Relaxed structures: HfZr5NbN7

One point defect at a time was put into HfZr5NbN7: Hf-on-Zr antisite (site 1 of 5); Zr vacancy (site 2 of 5); Hf-on-Zr antisite (site 4 of 5). The perfect cell has 42 atoms. Its lattice was held, and the atoms relaxed.

HfZr5NbN7 (R3m), relaxed in r2SCAN:
{"group": "R3m", "cell": {"a": 3.221, "c": 55.109}, "sites": [["Hf", "3a", 0, 0, 0.3579], ["N", "3a", 0, 0, 0.0017], ["N", "3a", 0, 0, 0.1416], ["N", "3a", 0, 0, 0.2859], ["N", "3a", 0, 0, 0.4294], ["N", "3a", 0, 0, 0.571], ["N", "3a", 0, 0, 0.7145], ["N", "3a", 0, 0, 0.8559], ["Nb", "3a", 0, 0, 0.7854], ["Zr", "3a", 0, 0, 0.073], ["Zr", "3a", 0, 0, 0.2136], ["Zr", "3a", 0, 0, 0.4983], ["Zr", "3a", 0, 0, 0.6433], ["Zr", "3a", 0, 0, 0.9285]]}

HfZr5NbN7 (R3m), relaxed in PBEsol:
{"group": "R3m", "cell": {"a": 3.198, "c": 54.73}, "sites": [["Hf", "3a", 0, 0, 0.3579], ["N", "3a", 0, 0, 0.0015], ["N", "3a", 0, 0, 0.1414], ["N", "3a", 0, 0, 0.2859], ["N", "3a", 0, 0, 0.4296], ["N", "3a", 0, 0, 0.571], ["N", "3a", 0, 0, 0.7146], ["N", "3a", 0, 0, 0.8559], ["Nb", "3a", 0, 0, 0.7855], ["Zr", "3a", 0, 0, 0.0729], ["Zr", "3a", 0, 0, 0.2136], ["Zr", "3a", 0, 0, 0.4984], ["Zr", "3a", 0, 0, 0.6433], ["Zr", "3a", 0, 0, 0.9285]]}

A neutral Hf-on-Zr antisite (site 1 of 5) in HfZr5NbN7 (R3m), 42-atom cell, relaxed in r2SCAN:
42
Lattice="0 5.5794 0 4.8319 2.7897 0 -1.6106 -0.9299 -18.3697" pbc="T T T"
Zr 1.611 0.932 -17.087
Zr -0.002 3.718 -17.088
Zr 3.224 3.719 -17.087
N 0 0 -15.758
N 1.61 2.79 -15.758
N 3.221 5.579 -15.758
Zr 0 1.86 -14.433
Zr 3.221 1.86 -14.433
Zr 1.611 4.65 -14.434
N 1.611 0.93 -13.098
N 0 3.72 -13.098
N 3.222 3.72 -13.098
Zr 0 0 -11.769
Zr 1.611 2.789 -11.769
Zr 3.22 5.579 -11.773
N -0.003 1.861 -10.425
N 1.613 4.651 -10.425
N 3.221 7.436 -10.425
Zr -0.002 3.718 -9.086
Zr 3.221 3.723 -9.086
Zr 1.614 6.507 -9.086
N 0 0 -7.819
N 1.61 2.79 -7.819
N 3.222 5.58 -7.762
Nb 0.046 1.832 -6.537
Nb 3.221 1.914 -6.537
Nb 1.564 4.623 -6.535
N -0.054 3.689 -5.271
N 3.222 3.781 -5.271
N 1.664 6.479 -5.271
Zr 0 0 -4.031
Zr 1.61 2.79 -4.031
Hf 3.221 5.579 -4.017
N -0.022 1.872 -2.653
N 1.633 4.663 -2.652
N 3.221 7.414 -2.653
Hf 1.606 0.933 -1.356
Hf 0.005 3.722 -1.356
Hf 3.221 3.714 -1.356
N 0 0.001 -0.102
N 1.611 2.79 -0.102
N 3.221 5.579 -0.104

A neutral Hf-on-Zr antisite (site 1 of 5) in HfZr5NbN7 (R3m), 42-atom cell, relaxed in PBEsol:
42
Lattice="0 5.5385 0 4.7965 2.7692 0 -1.5988 -0.9231 -18.2435" pbc="T T T"
Zr 1.599 0.925 -16.968
Zr -0.001 3.692 -16.969
Zr 3.199 3.692 -16.968
N 0 0 -15.65
N 1.599 2.769 -15.65
N 3.198 5.538 -15.65
Zr 0 1.846 -14.332
Zr 3.198 1.846 -14.332
Zr 1.599 4.616 -14.332
N 1.599 0.923 -13.007
N 0 3.692 -13.007
N 3.198 3.692 -13.007
Zr 0 0 -11.687
Zr 1.599 2.769 -11.687
Zr 3.197 5.538 -11.689
N -0.002 1.847 -10.355
N 1.6 4.616 -10.355
N 3.197 7.383 -10.355
Zr -0.001 3.692 -9.029
Zr 3.197 3.695 -9.029
Zr 1.601 6.46 -9.029
N 0 0 -7.749
N 1.599 2.769 -7.749
N 3.198 5.539 -7.71
Nb 0.029 1.829 -6.498
Nb 3.197 1.88 -6.498
Nb 1.57 4.599 -6.498
N -0.036 3.671 -5.253
N 3.198 3.734 -5.252
N 1.635 6.441 -5.252
Zr 0 0 -3.993
Zr 1.598 2.769 -3.993
Hf 3.197 5.538 -3.986
N -0.018 1.856 -2.641
N 1.618 4.626 -2.64
N 3.197 7.364 -2.641
Hf 1.595 0.925 -1.348
Hf 0.004 3.695 -1.348
Hf 3.198 3.688 -1.348
N 0 0 -0.087
N 1.599 2.769 -0.087
N 3.198 5.538 -0.089

A neutral Zr vacancy (site 2 of 5) in HfZr5NbN7 (R3m), 42-atom cell, relaxed in r2SCAN:
41
Lattice="0 5.5794 0 4.8319 2.7897 0 -1.6106 -0.9299 -18.3697" pbc="T T T"
Zr 1.611 0.933 -17.059
Zr 0.003 3.718 -17.059
Zr 3.22 3.719 -17.079
N 1.61 2.789 -15.75
N 0.002 5.579 -15.748
N 3.223 5.581 -15.748
Zr -0.006 1.856 -14.414
Zr 3.219 1.875 -14.416
Zr 1.622 4.64 -14.416
N 1.612 0.933 -13.058
N 0.004 3.719 -13.058
N 3.219 3.718 -13.088
Zr -0.045 0.029 -11.738
Zr 1.661 2.819 -11.728
Zr 3.224 5.526 -11.738
N 0.086 1.909 -10.476
N 1.53 4.695 -10.475
N 3.22 7.346 -10.475
Zr -0.002 3.72 -9.104
Zr 1.61 6.507 -9.104
N 1.553 2.757 -7.783
N 0.053 5.549 -7.785
N 3.221 5.641 -7.785
Nb -0.162 1.767 -6.615
Nb 3.22 2.042 -6.617
Nb 1.768 4.557 -6.617
N 1.606 0.931 -5.374
N -0.001 3.715 -5.374
N 3.221 3.719 -5.196
Zr 1.581 2.773 -4
Zr 0.031 5.556 -3.998
Zr 3.217 5.618 -3.998
N 0.01 1.866 -2.636
N 1.602 4.653 -2.636
N 3.22 7.43 -2.636
Hf 3.219 3.718 -1.38
Hf 0 3.721 -1.348
Hf 1.612 6.509 -1.348
N 1.61 2.789 -0.082
N 0.004 5.574 -0.082
N 3.219 5.585 -0.082

A neutral Zr vacancy (site 2 of 5) in HfZr5NbN7 (R3m), 42-atom cell, relaxed in PBEsol:
41
Lattice="0 5.5385 0 4.7965 2.7692 0 -1.5988 -0.9231 -18.2435" pbc="T T T"
Zr 3.197 3.692 -16.959
Zr 1.599 0.925 -16.945
Zr 0.001 3.692 -16.945
N 1.598 2.769 -15.64
N 0.002 5.539 -15.638
N 3.199 5.54 -15.638
Zr -0.004 1.844 -14.313
Zr 3.196 1.856 -14.314
Zr 1.607 4.609 -14.314
N 1.6 0.926 -12.966
N 0.003 3.692 -12.966
N 3.196 3.691 -12.998
Zr -0.042 0.027 -11.652
Zr 3.199 5.488 -11.652
Zr 1.645 2.796 -11.644
N 0.072 1.888 -10.396
N 1.53 4.654 -10.395
N 3.197 7.306 -10.395
Zr -0.001 3.692 -9.039
Zr 1.598 6.46 -9.039
N 1.561 2.748 -7.724
N 0.035 5.519 -7.725
N 3.198 5.578 -7.725
Nb -0.121 1.776 -6.556
Nb 3.197 1.983 -6.559
Nb 1.717 4.546 -6.559
N 1.596 0.924 -5.342
N -0.001 3.689 -5.342
N 3.197 3.692 -5.199
Zr 1.575 2.756 -3.985
Zr 0.024 5.522 -3.985
Zr 3.195 5.568 -3.985
N 0.007 1.85 -2.632
N 1.592 4.618 -2.632
N 3.197 7.377 -2.632
Hf 3.197 3.692 -1.366
Hf 0 3.693 -1.342
Hf 1.6 6.461 -1.342
N 1.598 2.769 -0.075
N 0.003 5.535 -0.076
N 3.196 5.543 -0.076

A neutral Hf-on-Zr antisite (site 4 of 5) in HfZr5NbN7 (R3m), 42-atom cell, relaxed in r2SCAN:
42
Lattice="0 5.5794 0 4.8319 2.7897 0 -1.6106 -0.9299 -18.3697" pbc="T T T"
Zr 1.603 0.926 -17.077
Zr 0.007 3.716 -17.079
Zr 3.222 3.727 -17.079
N -0.026 -0.015 -15.732
N 1.636 2.775 -15.733
N 3.221 5.609 -15.733
Zr 0 1.86 -14.43
Hf 3.221 1.86 -14.432
Zr 1.611 4.649 -14.43
N 1.636 0.945 -13.119
N -0.025 3.734 -13.119
N 3.221 3.691 -13.119
Zr 0.004 0.002 -11.775
Zr 1.606 2.792 -11.774
Zr 3.221 5.575 -11.774
N 0 1.86 -10.431
N 3.221 1.86 -10.434
N 1.611 4.649 -10.431
Zr 1.609 0.929 -9.096
Zr 0.001 3.719 -9.096
Zr 3.222 3.721 -9.096
N -0.001 -0.001 -7.804
N 1.611 2.79 -7.804
N 3.222 5.58 -7.804
Nb 0.001 1.859 -6.546
Nb 3.22 1.859 -6.546
Nb 1.611 4.651 -6.546
N 1.61 0.929 -5.295
N 0 3.72 -5.297
N 3.222 3.72 -5.297
Zr -0.001 -0.001 -4.02
Zr 1.611 2.789 -4.022
Zr 3.221 5.58 -4.022
N 0 1.86 -2.633
N 3.221 1.86 -2.632
N 1.611 4.65 -2.633
Hf 1.613 0.931 -1.349
Hf 0 3.718 -1.348
Hf 3.219 3.72 -1.348
N 0 0 -0.088
N 1.611 2.79 -0.093
N 3.221 5.58 -0.093

A neutral Hf-on-Zr antisite (site 4 of 5) in HfZr5NbN7 (R3m), 42-atom cell, relaxed in PBEsol:
42
Lattice="0 5.5385 0 4.7965 2.7692 0 -1.5988 -0.9231 -18.2435" pbc="T T T"
Zr 1.594 0.92 -16.959
Zr 0.005 3.69 -16.96
Zr 3.198 3.698 -16.96
N -0.021 -0.012 -15.63
N 1.619 2.757 -15.631
N 3.198 5.562 -15.631
Zr 0 1.846 -14.331
Hf 3.198 1.846 -14.331
Zr 1.599 4.615 -14.331
N 1.62 0.935 -13.024
N -0.02 3.704 -13.024
N 3.198 3.669 -13.024
Zr 0.003 0.002 -11.693
Zr 1.595 2.771 -11.692
Zr 3.197 5.535 -11.692
N 0 1.846 -10.362
N 3.197 1.846 -10.364
N 1.599 4.615 -10.362
Zr 1.598 0.923 -9.037
Zr 0.001 3.692 -9.036
Zr 3.198 3.693 -9.036
N 0 0 -7.744
N 1.599 2.768 -7.741
N 3.197 5.539 -7.741
Nb -0.001 1.844 -6.505
Nb 3.201 1.848 -6.505
Nb 1.597 4.616 -6.505
N 1.6 0.924 -5.272
N 0 3.691 -5.271
N 3.196 3.693 -5.271
Zr -0.001 0 -3.986
Zr 1.599 2.769 -3.987
Zr 3.197 5.539 -3.987
N 0 1.846 -2.622
N 3.197 1.846 -2.622
N 1.599 4.616 -2.622
Hf 1.601 0.924 -1.343
Hf 0 3.691 -1.342
Hf 3.196 3.693 -1.342
N 0 0 -0.075
N 1.599 2.769 -0.079
N 3.198 5.539 -0.079
